Trigonal Y2BiTe from first principles

The starting structure is a calculated one from the Alexandria database (agm003613677).

PBEsol: plane-wave DFT (our DFT code), gave the structure
HSE06: hybrid DFT (our DFT code), relaxed for itself
SevenNet-l3i5: machine-learned potential, relaxed for itself
r2SCAN: meta-GGA DFT (VASP), relaxed for itself

Computing times, on virtual CPUs of a shared AMD EPYC server
Method | k-points | One run
PBEsol (our DFT code) | 9×9×9 | 24 s on 1 CPU
r2SCAN (VASP) | 9×9×9 | not given
MS-PBEl (VASP) | 9×9×9 | not given
HSE06 (our DFT code) | 7×7×7 | 1.7 min on 4 CPUs
SevenNet-l3i5 | n/a | under 1 s on 1 CPU
One run is the wall time to compute the 4-atom cell from scratch, at fixed geometry with those k-points, plus any analysis of its bands, orbitals and charges, which differs between methods.

The Fermi velocity is from interpolated bands, which at times puts it 10 to 20% too low. HSE06 tends to make a metal's bands too wide and its moments too large, so a GGA is often nearer to measurement. The density of states is a broadened average over interpolated bands, and can be 20% or more from the value at the Fermi level itself.

The crystal is trigonal (R-3m). Its primitive cell in fractional coordinates:
a, b, c = 4.367, 4.367, 7.52 Å; α, β, γ = 106.88°, 106.88°, 60°
Y 0.2502 0.2502 0.7505
Y 0.7498 0.7498 0.2495
Te 0.5 0.5 0.5
Bi 0 0 0

Property | PBEsol | HSE06 | SevenNet-l3i5 | r2SCAN
Formation energy (eV/atom) | −1.191 | −1.362 | −1.144 | −1.365
Volume per atom (Å³) | 29.26 | 30.13 | 30.94 | 30.48
Bulk modulus (GPa) | 63 | n/a | 53 | n/a
Density of states at E_F (states/eV per atom) | 0.42 | 0.35 | n/a | 0.41
Shear modulus (GPa) | 33 | n/a | 21 | n/a
Debye temperature from elasticity (K) | 230 | n/a | 186 | n/a
Highest phonon at Γ (cm⁻¹) | 167 | 163 | 117 | 161
Mean Fermi velocity (10⁵ m/s) | 6.3 | 7.2 | n/a | 6.5

It has no band gap in PBEsol, and the states at the Fermi level are mainly Y d. It has none in HSE06 either.

At 0 K, PBEsol finds no imaginary vibration at the zone centre, though SevenNet-l3i5 finds it unstable, with imaginary vibration in a supercell of 16 atoms (down to 30i cm⁻¹).